Relaxed structures: Zn3P2

In Zn3P2, every Zn atom was replaced by Mg, Cd, Sn or Hg. Each began in the structure of Zn3P2, and the atoms and the lattice relaxed within its symmetry.

Zn3P2 (Pn-3m), unstable to distortion according to a learned potential, relaxed in LDA (CP2K):
{"group": "Pn-3m", "origin": 2, "cell": {"a": 5.574}, "sites": [["P", "4b", 0, 0, 0], ["Zn", "6d", 0.25, 0.25, 0.75]]}

Cd3P2 (Pn-3m), unstable to distortion according to a learned potential, relaxed in LDA (CP2K):
{"group": "Pn-3m", "origin": 2, "cell": {"a": 6.118}, "sites": [["Cd", "6d", 0.25, 0.25, 0.75], ["P", "4b", 0, 0, 0]]}

Sn3P2 (Pn-3m), unstable to distortion according to a learned potential, relaxed in r2SCAN (VASP):
{"group": "Pn-3m", "origin": 2, "cell": {"a": 6.56}, "sites": [["P", "4b", 0, 0, 0], ["Sn", "6d", 0.25, 0.25, 0.75]]}

Sn3P2 (Pn-3m), unstable to distortion according to a learned potential, relaxed in LDA (CP2K):
{"group": "Pn-3m", "origin": 2, "cell": {"a": 6.455}, "sites": [["P", "4b", 0, 0, 0], ["Sn", "6d", 0.25, 0.25, 0.75]]}

Hg3P2 (Pn-3m), unstable to distortion according to a learned potential, relaxed in r2SCAN (VASP):
{"group": "Pn-3m", "origin": 2, "cell": {"a": 6.304}, "sites": [["Hg", "6d", 0.25, 0.25, 0.75], ["P", "4b", 0, 0, 0]]}

Hg3P2 (Pn-3m), unstable to distortion according to a learned potential, relaxed in LDA (CP2K):
{"group": "Pn-3m", "origin": 2, "cell": {"a": 6.18}, "sites": [["Hg", "6d", 0.25, 0.25, 0.75], ["P", "4b", 0, 0, 0]]}

Sn3P2 (Pn-3m), held on the lattice of Zn3P2, relaxed in r2SCAN (VASP):
{"group": "Pn-3m", "origin": 2, "cell": {"a": 5.647}, "sites": [["P", "4b", 0, 0, 0], ["Sn", "6d", 0.25, 0.25, 0.75]]}

Sn3P2 (Pn-3m), held on the lattice of Zn3P2, relaxed in PBEsol (VASP):
{"group": "Pn-3m", "origin": 2, "cell": {"a": 5.62}, "sites": [["P", "4b", 0, 0, 0], ["Sn", "6d", 0.25, 0.25, 0.75]]}

Sn3P2 (Pn-3m), held on the lattice of Zn3P2, relaxed in LDA (CP2K):
{"group": "Pn-3m", "origin": 2, "cell": {"a": 5.574}, "sites": [["P", "4b", 0, 0, 0], ["Sn", "6d", 0.25, 0.25, 0.75]]}
